Relaxed structures: Ca4Al3Si

One point defect at a time was put into Ca4Al3Si: Ca vacancy (next to 3 Al and 4 Si); Al interstitial; H interstitial. The perfect cell has 32 atoms. Its lattice was held, and the atoms relaxed.

Ca4Al3Si (Pmm2), relaxed in r2SCAN:
{"group": "Pmm2", "cell": {"a": 4.199, "b": 4.546, "c": 11.421}, "sites": [["Al", "1a", 0, 0, 0.7078], ["Al", "1b", 0, 0.5, 0.1979], ["Al", "1c", 0.5, 0, 0.5728], ["Ca", "1a", 0, 0, 0.9994], ["Ca", "1b", 0, 0.5, 0.4948], ["Ca", "1c", 0.5, 0, 0.2761], ["Ca", "1d", 0.5, 0.5, 0.7887], ["Si", "1d", 0.5, 0.5, 0.0709]]}

Ca4Al3Si (Pmm2), relaxed in PBEsol:
{"group": "Pmm2", "cell": {"a": 4.182, "b": 4.429, "c": 11.368}, "sites": [["Al", "1a", 0, 0, 0.7091], ["Al", "1b", 0, 0.5, 0.1989], ["Al", "1c", 0.5, 0, 0.5709], ["Ca", "1a", 0, 0, 0.9988], ["Ca", "1b", 0, 0.5, 0.4922], ["Ca", "1c", 0.5, 0, 0.2764], ["Ca", "1d", 0.5, 0.5, 0.7913], ["Si", "1d", 0.5, 0.5, 0.0705]]}

A neutral Ca vacancy (next to 3 Al and 4 Si) in Ca4Al3Si (Pmm2), 32-atom cell, relaxed in r2SCAN:
{"group": "Fmm2", "cell": {"a": 9.093, "b": 16.796, "c": 22.842}, "sites": [["Al", "4a", 0, 0, 0.1544], ["Al", "4a", 0, 0, 0.6442], ["Al", "8b", 0.25, 0.25, 0.3996], ["Al", "8c", 0, 0.1248, 0.712], ["Al", "8c", 0, 0.1269, 0.2139], ["Al", "8c", 0, 0.2485, 0.6451], ["Al", "8d", 0.2364, 0, 0.9078], ["Ca", "4a", 0, 0, 0.4997], ["Ca", "8b", 0.25, 0.25, 0.2518], ["Ca", "8c", 0, 0.1234, 0.3628], ["Ca", "8c", 0, 0.1245, 0.8638], ["Ca", "8c", 0, 0.249, 0.9995], ["Ca", "8d", 0.2439, 0, 0.7537], ["Ca", "16e", 0.244, 0.1228, 0.1027], ["Si", "16e", 0.2432, 0.1284, 0.4635]]}

A neutral Ca vacancy (next to 3 Al and 4 Si) in Ca4Al3Si (Pmm2), 32-atom cell, relaxed in PBEsol:
{"group": "Fmm2", "cell": {"a": 8.858, "b": 16.728, "c": 22.736}, "sites": [["Al", "4a", 0, 0, 0.3569], ["Al", "4a", 0, 0, 0.8478], ["Al", "8b", 0.25, 0.25, 0.1011], ["Al", "8c", 0, 0.1247, 0.2874], ["Al", "8c", 0, 0.1263, 0.7844], ["Al", "8c", 0, 0.249, 0.3553], ["Al", "8d", 0.2188, 0, 0.0897], ["Ca", "4a", 0, 0, 0.5011], ["Ca", "8b", 0.25, 0.25, 0.2471], ["Ca", "8c", 0, 0.1218, 0.6368], ["Ca", "8c", 0, 0.1279, 0.1387], ["Ca", "8c", 0, 0.2497, 0.0003], ["Ca", "8d", 0.2434, 0, 0.2448], ["Ca", "16e", 0.2436, 0.1226, 0.8987], ["Si", "16e", 0.244, 0.129, 0.5362]]}

A neutral Al interstitial in Ca4Al3Si (Pmm2), 32-atom cell, relaxed in r2SCAN:
{"group": "Fmm2", "cell": {"a": 9.093, "b": 16.796, "c": 22.842}, "sites": [["Al", "4a", 0, 0, 0.0609], ["Al", "4a", 0, 0, 0.396], ["Al", "4a", 0, 0, 0.901], ["Al", "8b", 0.25, 0.25, 0.1582], ["Al", "8c", 0, 0.1145, 0.9766], ["Al", "8c", 0, 0.1289, 0.4652], ["Al", "8c", 0, 0.2428, 0.906], ["Al", "8d", 0.2353, 0, 0.1512], ["Ca", "4a", 0, 0, 0.2558], ["Ca", "4a", 0, 0, 0.7523], ["Ca", "8b", 0.25, 0.25, 0.0093], ["Ca", "8c", 0, 0.1256, 0.619], ["Ca", "8c", 0, 0.1412, 0.1273], ["Ca", "8c", 0, 0.2442, 0.7574], ["Ca", "8d", 0.2135, 0, 0.5032], ["Ca", "16e", 0.2484, 0.1237, 0.8616], ["Si", "16e", 0.2469, 0.1235, 0.2197]]}

A neutral Al interstitial in Ca4Al3Si (Pmm2), 32-atom cell, relaxed in PBEsol:
{"group": "Fmm2", "cell": {"a": 8.858, "b": 16.728, "c": 22.736}, "sites": [["Al", "4a", 0, 0, 0.114], ["Al", "4a", 0, 0, 0.6194], ["Al", "4a", 0, 0, 0.9533], ["Al", "8b", 0.25, 0.25, 0.3566], ["Al", "8c", 0, 0.1158, 0.0378], ["Al", "8c", 0, 0.1295, 0.5494], ["Al", "8c", 0, 0.2429, 0.1104], ["Al", "8d", 0.2345, 0, 0.8645], ["Ca", "4a", 0, 0, 0.2627], ["Ca", "4a", 0, 0, 0.7589], ["Ca", "8b", 0.25, 0.25, 0.0045], ["Ca", "8c", 0, 0.1257, 0.3964], ["Ca", "8c", 0, 0.1415, 0.8889], ["Ca", "8c", 0, 0.2447, 0.2572], ["Ca", "8d", 0.2125, 0, 0.5115], ["Ca", "16e", 0.2487, 0.1238, 0.1549], ["Si", "16e", 0.2468, 0.1232, 0.795]]}

A neutral H interstitial in Ca4Al3Si (Pmm2), 32-atom cell, relaxed in r2SCAN:
33
Lattice="0 -9.0928 0 8.3982 -4.5464 0 0 4.5464 11.4208" pbc="T T T"
Ca 0.037 -9.102 0.01
Ca 4.233 -9.102 0.01
Ca 0.037 -4.551 0.003
Ca 4.232 -4.551 0.003
Si 6.337 -11.363 0.819
Si 2.135 -6.817 0.813
Si 6.33 -6.816 0.819
Si 2.135 -2.274 0.822
Al 0.039 -6.829 2.274
Al 4.231 -6.829 2.274
Al 0.038 -2.274 2.276
Al 4.231 -2.274 2.276
Ca 6.334 -9.095 3.159
Ca 2.135 -4.542 3.155
Ca 6.334 -4.549 3.159
Ca 2.135 0.012 3.176
H 2.135 -7.966 5.301
Ca 0.066 -6.824 5.66
Ca 4.203 -6.824 5.66
Ca 0.01 -2.336 5.663
Ca 4.259 -2.336 5.663
Al 6.325 -9.114 6.529
Al 6.343 -4.567 6.529
Al 2.135 -4.547 6.593
Al 2.135 -0.075 6.574
Al 0.034 -4.564 8.099
Al 4.236 -4.564 8.099
Al 0.021 0.025 8.077
Al 4.249 0.025 8.077
Ca 6.346 -6.816 9.006
Ca 2.135 -2.264 9.007
Ca 6.322 -2.27 9.006
Ca 2.135 2.256 9.055

A neutral H interstitial in Ca4Al3Si (Pmm2), 32-atom cell, relaxed in PBEsol:
33
Lattice="0 -8.8576 0 8.3642 -4.4288 0 0 4.4288 11.368" pbc="T T T"
Ca 0.037 -8.869 0.004
Ca 4.215 -8.869 0.004
Si 6.313 -11.072 0.812
Si 2.126 -6.642 0.806
Si 6.303 -6.643 0.812
Si 2.126 -2.217 0.819
Al 0.039 -6.653 2.275
Al 4.213 -6.653 2.275
Al 0.037 -2.22 2.279
Al 4.215 -2.22 2.279
Ca 6.306 -8.863 3.15
Ca 6.31 -4.434 3.15
Ca 2.126 -4.43 3.151
Ca 2.126 0.009 3.175
H 2.126 -7.688 5.255
Ca 0.063 -6.647 5.608
Ca 4.189 -6.647 5.608
Ca 0.007 -2.28 5.61
Ca 4.246 -2.28 5.61
Al 6.3 -8.885 6.485
Al 6.316 -4.456 6.485
Al 2.126 -4.424 6.545
Al 2.126 -0.087 6.509
Al 0.028 0.028 8.046
Al 4.225 0.028 8.046
Al 0.035 -4.45 8.077
Al 4.217 -4.45 8.077
Ca 6.323 -6.642 8.992
Ca 2.126 -2.206 8.993
Ca 6.293 -2.213 8.992
Ca 2.126 2.196 9.039
Ca 0.038 -0.005 11.365
Ca 4.214 -0.005 11.365
